Relaxed structures: Mg2AgGa8

In Mg2AgGa8, one Ga atom in 24 (site 3 of 3) was replaced by Al, Ge or Sn. All runs used one cell of 33 atoms, in which the atoms and the lattice relaxed.

Mg2AgGa8 (Cmmm), relaxed in r2SCAN:
{"group": "Cmmm", "cell": {"a": 5.778, "b": 5.8, "c": 11.986}, "sites": [["Ag", "2a", 0, 0, 0], ["Ga", "4f", 0.25, 0.25, 0.5], ["Ga", "4l", 0, 0.5, 0.3141], ["Ga", "8m", 0.25, 0.25, 0.1498], ["Mg", "4k", 0, 0, 0.3293]]}

Mg2AgGa8 (Cmmm), relaxed in PBEsol:
{"group": "Cmmm", "cell": {"a": 5.817, "b": 5.84, "c": 11.755}, "sites": [["Ag", "2a", 0, 0, 0], ["Ga", "4f", 0.25, 0.25, 0.5], ["Ga", "4l", 0, 0.5, 0.3141], ["Ga", "8m", 0.25, 0.25, 0.1468], ["Mg", "4k", 0, 0, 0.3267]]}

Al substituting for Ga (site 3 of 3) in Mg2AgGa8 (Cmmm), 1 in 24, relaxed in r2SCAN:
33
Lattice="4.0761 4.0827 0 -4.0952 8.1842 0 0 0 12.0024" pbc="T T T"
Ag 0.003 4.077 0.009
Ag 4.067 4.094 0.009
Ag -0.013 8.178 0
Al -0.003 2.044 1.764
Ga -2.032 4.072 1.793
Ga 2.035 4.086 1.804
Ga -0.023 6.144 1.79
Ga -2.07 8.201 1.793
Ga -0.002 10.212 1.79
Ga 2 2.033 3.732
Ga -2.051 6.137 3.749
Ga 2.07 6.139 3.732
Mg 0.008 4.123 3.968
Mg -0.013 8.178 3.951
Mg -0.034 12.232 3.968
Ga -0.003 2.044 5.995
Ga 2.035 4.086 6.02
Ga -0.017 6.14 6.018
Ga -2.05 8.192 6.002
Ga 2.024 8.163 6.002
Ga -0.009 10.216 6.018
Mg 0.008 0.01 8.058
Mg -0.015 4.079 8.058
Mg -0.013 8.178 8.066
Ga 2.044 2.047 8.236
Ga -2.051 6.137 8.218
Ga 2.026 6.124 8.236
Ga -0.003 2.044 10.222
Ga -2.045 4.101 10.206
Ga 2.035 4.086 10.2
Ga -0.009 6.131 10.21
Ga -2.056 8.172 10.206
Ga -0.016 10.225 10.21

Al substituting for Ga (site 3 of 3) in Mg2AgGa8 (Cmmm), 1 in 24, relaxed in PBEsol:
33
Lattice="4.0916 4.1017 0 -4.1242 8.2356 0 0 0 11.819" pbc="T T T"
Ag 0.001 4.102 0.007
Ag 4.08 4.112 0.007
Ag -0.022 8.225 0
Al -0.005 2.056 1.705
Ga -2.049 4.096 1.731
Ga 2.04 4.107 1.748
Ga -0.026 6.175 1.728
Ga -2.086 8.253 1.731
Ga -0.018 10.274 1.728
Ga 2.007 2.043 3.691
Ga -2.068 6.174 3.697
Ga 2.074 6.171 3.691
Mg 0.002 4.148 3.881
Mg -0.022 8.225 3.857
Mg -0.045 12.302 3.881
Ga -0.005 2.056 5.903
Ga 2.04 4.107 5.928
Ga -0.018 6.177 5.921
Ga -2.067 8.234 5.908
Ga 2.024 8.215 5.908
Ga -0.025 10.272 5.921
Mg -0.021 4.104 7.959
Mg -4.114 8.244 7.959
Mg -0.022 8.225 7.97
Ga 2.052 2.057 8.105
Ga -2.068 6.174 8.096
Ga 2.029 6.157 8.105
Ga -0.005 2.056 10.095
Ga -2.059 4.123 10.086
Ga 2.04 4.107 10.073
Ga -0.016 6.166 10.087
Ga -2.076 8.225 10.086
Ga -0.027 10.283 10.087

Ge substituting for Ga (site 3 of 3) in Mg2AgGa8 (Cmmm), 1 in 24, relaxed in r2SCAN:
33
Lattice="4.0899 4.0986 0 -4.1162 8.2238 0 0 0 11.9761" pbc="T T T"
Ag -0.018 8.215 0.008
Ga -2.056 4.122 1.791
Ga 2.041 4.103 1.779
Ga 0.016 6.148 1.788
Ga -2.068 8.21 1.791
Ga -0.051 10.282 1.788
Ge -0.004 2.054 1.88
Ga -2.062 6.166 3.73
Ga 2.022 6.16 3.789
Ga -2.058 10.27 3.789
Mg -0.018 8.215 3.936
Mg -0.008 4.119 3.953
Mg -0.027 12.311 3.953
Ga -0.004 2.054 5.992
Ga 2.041 4.103 5.988
Ga -0.09 6.161 5.999
Ga 2.023 8.16 5.99
Ga -2.059 8.27 5.99
Ga 0.055 10.269 5.999
Mg -0.006 4.116 8.033
Mg -0.018 8.215 8.034
Mg -0.029 12.314 8.033
Ga 2.042 2.048 8.203
Ga -2.062 6.166 8.226
Ga 2.039 6.158 8.203
Ga -0.004 2.054 10.155
Ga 2.041 4.103 10.173
Ga -0.007 6.17 10.178
Ga -2.06 8.225 10.173
Ga 2.025 8.205 10.173
Ga -0.028 10.26 10.178
Ag -0.014 4.117 11.949
Ag -4.111 8.214 11.949

Ge substituting for Ga (site 3 of 3) in Mg2AgGa8 (Cmmm), 1 in 24, relaxed in PBEsol:
33
Lattice="4.1021 4.1101 0 -4.1187 8.2371 0 0 0 11.8402" pbc="T T T"
Ag -0.011 8.232 0.01
Ga -2.056 4.131 1.738
Ga 2.048 4.113 1.725
Ga 0.012 6.161 1.731
Ga -2.069 8.222 1.738
Ga -0.034 10.303 1.731
Ge -0.003 2.058 1.804
Ga -2.062 6.176 3.708
Ga 2.033 6.176 3.741
Ga -2.056 10.287 3.741
Mg -0.003 4.127 3.881
Mg -0.011 8.232 3.864
Mg -0.02 12.336 3.881
Ga -0.003 2.058 5.919
Ga 2.048 4.113 5.924
Ga -0.072 6.173 5.931
Ga 2.033 8.186 5.921
Ga -2.055 8.277 5.921
Ga 0.05 10.29 5.931
Mg -0.008 4.121 7.968
Mg -4.116 8.232 7.968
Mg -0.011 8.232 7.974
Ga 2.051 2.058 8.104
Ga -2.062 6.176 8.126
Ga 2.046 6.168 8.104
Ga -0.003 2.058 10.075
Ga 2.048 4.113 10.091
Ga -0.002 6.178 10.104
Ga -2.058 8.238 10.095
Ga 2.036 8.225 10.095
Ga -0.02 10.285 10.104
Ag 0.003 0.003 11.818
Ag -0.008 4.113 11.818

Sn substituting for Ga (site 3 of 3) in Mg2AgGa8 (Cmmm), 1 in 24, relaxed in r2SCAN:
33
Lattice="4.0915 4.1189 0 -4.1253 8.272 0 0 0 12.0633" pbc="T T T"
Ag -0.023 8.261 0.022
Sn -0.006 2.065 1.649
Ga 2.04 4.125 1.773
Ga -2.085 4.229 1.844
Ga -2.051 8.173 1.844
Ga 0.034 6.212 1.875
Ga -0.079 10.31 1.875
Ga -2.068 6.201 3.851
Ga 2.002 6.195 3.88
Ga -2.048 10.326 3.88
Mg -0.007 4.123 4.002
Mg 4.087 4.126 4.002
Mg -0.023 8.261 4.02
Ga -0.053 6.172 6.049
Ga 2.04 8.227 6.047
Ga -2.085 8.294 6.047
Ga 0.008 10.349 6.049
Ga -0.006 2.065 6.06
Ga 2.04 4.125 6.054
Mg -0.023 8.261 8.025
Mg -0.005 4.125 8.116
Mg 4.085 4.125 8.116
Ga -2.068 6.201 8.22
Ga 2.038 2.06 8.271
Ga 2.042 6.189 8.271
Ga -0.019 6.277 10.161
Ga -2.043 8.259 10.206
Ga 1.997 8.262 10.206
Ga -0.027 10.244 10.161
Ga -0.006 2.065 10.3
Ga 2.04 4.125 10.258
Ag -0.064 4.358 11.971
Ag 0.019 12.163 11.971

Sn substituting for Ga (site 3 of 3) in Mg2AgGa8 (Cmmm), 1 in 24, relaxed in PBEsol:
33
Lattice="4.1015 4.1383 0 -4.1193 8.2949 0 0 0 11.9259" pbc="T T T"
Ag -0.012 8.289 0.035
Sn -0.003 2.072 1.626
Ga 2.048 4.141 1.702
Ga -2.065 4.272 1.776
Ga 0.07 6.23 1.806
Ga -2.06 8.168 1.776
Ga -0.094 10.348 1.806
Ga -2.063 6.22 3.808
Ga 2.023 6.226 3.839
Ga -2.046 10.351 3.839
Mg 4.088 4.13 3.934
Mg 0.008 4.153 3.934
Mg -0.012 8.289 3.929
Ga -0.003 2.072 5.989
Ga 2.048 4.141 5.995
Ga -0.049 6.2 5.985
Ga -2.072 8.32 5.975
Ga 2.048 8.258 5.975
Ga 0.025 10.378 5.985
Mg -0.012 8.289 7.968
Mg 0.003 0.004 8.053
Mg -0.008 4.14 8.053
Ga -2.063 6.22 8.132
Ga 2.044 2.073 8.168
Ga 2.051 6.21 8.168
Ga -0.006 6.3 10.092
Ga -2.029 8.285 10.134
Ga 2.005 8.293 10.134
Ga -0.018 10.278 10.092
Ga -0.003 2.072 10.208
Ga 2.048 4.141 10.165
Ag -0.05 4.336 11.829
Ag 0.026 12.242 11.829
